Relaxed structures: VMo2

In VMo2, every Mo atom was replaced by Mn, Nb, W or Re. Each began in the structure of VMo2, and the atoms and the lattice relaxed within its symmetry.

VMo2 (I4/mmm), relaxed in rev-vdW-DF2 (VASP):
{"group": "I4/mmm", "cell": {"a": 3.088, "c": 9.257}, "sites": [["Mo", "4e", 0, 0, 0.3348], ["V", "2a", 0, 0, 0]]}

VMo2 (I4/mmm), relaxed in BEEF-vdW (VASP):
{"group": "I4/mmm", "cell": {"a": 3.109, "c": 9.322}, "sites": [["Mo", "4e", 0, 0, 0.3347], ["V", "2a", 0, 0, 0]]}

VMo2 (I4/mmm), relaxed in optB88-vdW (SIESTA):
{"group": "I4/mmm", "cell": {"a": 3.108, "c": 9.314}, "sites": [["Mo", "4e", 0, 0, 0.3347], ["V", "2a", 0, 0, 0]]}

VMn2 (I4/mmm), relaxed in BEEF-vdW (VASP):
{"group": "I4/mmm", "cell": {"a": 2.85, "c": 8.542}, "sites": [["Mn", "4e", 0, 0, 0.3353], ["V", "2a", 0, 0, 0]]}

VMn2 (I4/mmm), relaxed in HISS (our DFT code):
{"group": "I4/mmm", "cell": {"a": 2.824, "c": 8.455}, "sites": [["Mn", "4e", 0, 0, 0.3315], ["V", "2a", 0, 0, 0]]}

VMn2 (I4/mmm), relaxed in optB88-vdW (SIESTA):
{"group": "I4/mmm", "cell": {"a": 2.843, "c": 8.529}, "sites": [["Mn", "4e", 0, 0, 0.336], ["V", "2a", 0, 0, 0]]}

VNb2 (I4/mmm), unstable to distortion according to a learned potential, relaxed in rev-vdW-DF2 (VASP):
{"group": "I4/mmm", "cell": {"a": 3.188, "c": 9.714}, "sites": [["Nb", "4e", 0, 0, 0.3404], ["V", "2a", 0, 0, 0]]}

VNb2 (I4/mmm), unstable to distortion according to a learned potential, relaxed in BEEF-vdW (VASP):
{"group": "I4/mmm", "cell": {"a": 3.204, "c": 9.741}, "sites": [["Nb", "4e", 0, 0, 0.34], ["V", "2a", 0, 0, 0]]}

VNb2 (I4/mmm), unstable to distortion according to a learned potential, relaxed in optB88-vdW (SIESTA):
{"group": "I4/mmm", "cell": {"a": 3.2, "c": 9.712}, "sites": [["Nb", "4e", 0, 0, 0.3395], ["V", "2a", 0, 0, 0]]}

VW2 (I4/mmm), relaxed in optB88-vdW (SIESTA):
{"group": "I4/mmm", "cell": {"a": 3.124, "c": 9.335}, "sites": [["V", "2a", 0, 0, 0], ["W", "4e", 0, 0, 0.3354]]}

VRe2 (I4/mmm), relaxed in r2SCAN (our DFT code):
{"group": "I4/mmm", "cell": {"a": 3.04, "c": 9.164}, "sites": [["Re", "4e", 0, 0, 0.3385], ["V", "2a", 0, 0, 0]]}

VRe2 (I4/mmm), relaxed in PBEsol (our DFT code):
{"group": "I4/mmm", "cell": {"a": 3.027, "c": 9.115}, "sites": [["Re", "4e", 0, 0, 0.3388], ["V", "2a", 0, 0, 0]]}

VRe2 (I4/mmm), relaxed in BEEF-vdW (VASP):
{"group": "I4/mmm", "cell": {"a": 3.056, "c": 9.208}, "sites": [["Re", "4e", 0, 0, 0.3388], ["V", "2a", 0, 0, 0]]}

VRe2 (I4/mmm), relaxed in HSE06 (our DFT code):
{"group": "I4/mmm", "cell": {"a": 3.023, "c": 9.162}, "sites": [["Re", "4e", 0, 0, 0.3389], ["V", "2a", 0, 0, 0]]}

VRe2 (I4/mmm), relaxed in HISS (our DFT code):
{"group": "I4/mmm", "cell": {"a": 3.013, "c": 9.133}, "sites": [["Re", "4e", 0, 0, 0.3385], ["V", "2a", 0, 0, 0]]}

VRe2 (I4/mmm), relaxed in optB88-vdW (SIESTA):
{"group": "I4/mmm", "cell": {"a": 3.058, "c": 9.215}, "sites": [["Re", "4e", 0, 0, 0.339], ["V", "2a", 0, 0, 0]]}

VNb2 (I4/mmm), held on the lattice of VMo2, relaxed in BEEF-vdW (VASP):
{"group": "I4/mmm", "cell": {"a": 3.109, "c": 9.322}, "sites": [["Nb", "4e", 0, 0, 0.3392], ["V", "2a", 0, 0, 0]]}

VNb2 (I4/mmm), held on the lattice of VMo2, relaxed in HSE06 (our DFT code):
{"group": "I4/mmm", "cell": {"a": 3.075, "c": 9.218}, "sites": [["Nb", "4e", 0, 0, 0.3403], ["V", "2a", 0, 0, 0]]}

VNb2 (I4/mmm), held on the lattice of VMo2, relaxed in HISS (our DFT code):
{"group": "I4/mmm", "cell": {"a": 3.067, "c": 9.193}, "sites": [["Nb", "4e", 0, 0, 0.3417], ["V", "2a", 0, 0, 0]]}

VNb2 (I4/mmm), held on the lattice of VMo2, relaxed in optB88-vdW (SIESTA):
{"group": "I4/mmm", "cell": {"a": 3.108, "c": 9.314}, "sites": [["Nb", "4e", 0, 0, 0.3388], ["V", "2a", 0, 0, 0]]}
